Relaxed structures: Bi3SbSe3Te3

Sheets with different numbers of (001) layers were taken from layered Bi3SbSe3Te3, stacked as in the bulk. Indices refer to the conventional cell of the ordered crystal (Pm). Each sheet stands free in vacuum, and its atoms and in-plane lattice relaxed.

A sheet of Bi3SbSe3Te3 (Pm), 1 layer, relaxed in PBE+D3(BJ) (GPAW):
10
Lattice="4.2012 0 0 0 7.2451 0 0 0 20.6588" pbc="T T F"
Te 2.101 1.236 6.483
Se 0 4.864 6.865
Bi 0 2.412 8.341
Bi 2.101 6.098 8.373
Te 2.101 3.659 10.385
Se 0 7.244 10.354
Bi 2.101 1.154 12.244
Sb 0 4.789 12.418
Se 0 2.438 13.791
Te 2.101 5.956 14.159

A sheet of Bi3SbSe3Te3 (Pm), 2 layers, relaxed in PBE+D3(BJ) (GPAW):
20
Lattice="4.2155 0 0 0 7.2517 0 0 0 30.6815" pbc="T T F"
Te 2.108 1.211 6.528
Se 0 4.828 6.9
Bi 0 2.379 8.389
Bi 2.108 6.062 8.39
Te 2.108 3.64 10.422
Se 0 7.202 10.383
Bi 2.108 1.108 12.235
Sb 0 4.75 12.473
Se 0 2.365 13.809
Te 2.108 5.949 14.2
Te 2.108 3.262 16.481
Se 0 6.945 16.858
Bi 0 4.462 18.319
Bi 2.108 0.899 18.402
Se 0 2.057 20.342
Te 2.108 5.698 20.375
Bi 2.108 3.203 22.247
Sb 0 6.84 22.393
Se 0 4.49 23.775
Te 2.108 0.747 24.137
